Computed properties of Ti5NbC2N4 (Amm2)

Ti5NbC2N4 was modelled from Ta5NbC2N4 (Amm2; itself made from TaN by substitution) by replacing Ta by Ti.

The DFT code relaxed the cell in r2SCAN, with the DFT code's soft PAW datasets, plane waves to 500 eV, Gaussian smearing of 0.1 eV. That geometry also served for the hybrid HSE06. A copy was also relaxed with PBEsol.

Computing times, on virtual CPUs of a shared Intel Xeon server
Method | k-points | One run
r2SCAN | 6×8×8 | 3.2 min on 1 CPU
PBEsol | 6×8×8 | 97 s on 1 CPU
r2SCAN+SOC | 6×8×8 | 6 min on 4 CPUs
HSE06 | 6×8×8 | 2.4 min on 8 CPUs
HSEsol | 6×8×8 | 2.4 min on 8 CPUs
One run is the wall time to compute the 12-atom cell from scratch, at fixed geometry with those k-points, plus any analysis of its bands, orbitals and charges, which differs between methods.

A machine-learned potential finds that this structure, once disturbed, distorts and gains at least 6 meV per atom. The formation energy's elemental references include diamond-cubic C. HSE06 tends to make a metal's bands too wide and its moments too large, so a GGA is often nearer to measurement. The density of states is a broadened average over interpolated bands, and can be 20% or more from the value at the Fermi level itself.

Property | Method and value
Formation energy (eV/atom) | r2SCAN gives −1.071, PBEsol gives −1.020
Volume per atom (Å³) | r2SCAN gives 10.80, PBEsol gives 10.49
Bulk modulus (GPa) | PBEsol gives 232
Density of states within 0.4 eV of E_F (states/eV per atom) | r2SCAN gives 0.43, HSE06 gives 0.32, PBEsol gives 0.42

It has no band gap in r2SCAN, and the states at the Fermi level are mainly Ti d and Nb d. It has none in HSE06 or HSEsol either.

At 0 K, PBEsol finds no imaginary vibration at the zone centre, though the machine-learned potential MACE-MPA-0 finds it unstable, with imaginary vibration in a supercell of 48 atoms (down to 107i cm⁻¹).

data_Ti5NbC2N4
_symmetry_space_group_name_H-M 'Amm2'
_symmetry_Int_Tables_number 38
_cell_length_a 5.69
_cell_length_b 8.682
_cell_length_c 5.249
_cell_angle_alpha 90
_cell_angle_beta 90
_cell_angle_gamma 90
loop_
_atom_site_label
_atom_site_fract_x
_atom_site_fract_y
_atom_site_fract_z
C1 0 0.2868 0.2775
N1 0 0 0.4142
N2 0.5 0.3086 0.305
N3 0.5 0 0.3898
Nb1 0 0 0.0297
Ti1 0.2518 0.1684 0.4988
Ti2 0.5 0 0.006